Relaxed structures: MnCo4Ga5

In MnCo4Ga5, every Ga atom was replaced by Al or In. Each began in the structure of MnCo4Ga5, and the atoms and the lattice relaxed within its symmetry.

MnCo4Al5 (P4/mmm), held on the lattice of MnCo4Ga5, spin-polarized, relaxed in PBEsol (VASP):
{"group": "P4/mmm", "cell": {"a": 2.799, "c": 14.959}, "sites": [["Al", "1d", 0.5, 0.5, 0.5], ["Al", "2h", 0.5, 0.5, 0.1117], ["Al", "2h", 0.5, 0.5, 0.306], ["Co", "2g", 0, 0, 0.2095], ["Co", "2g", 0, 0, 0.4034], ["Mn", "1a", 0, 0, 0]]}
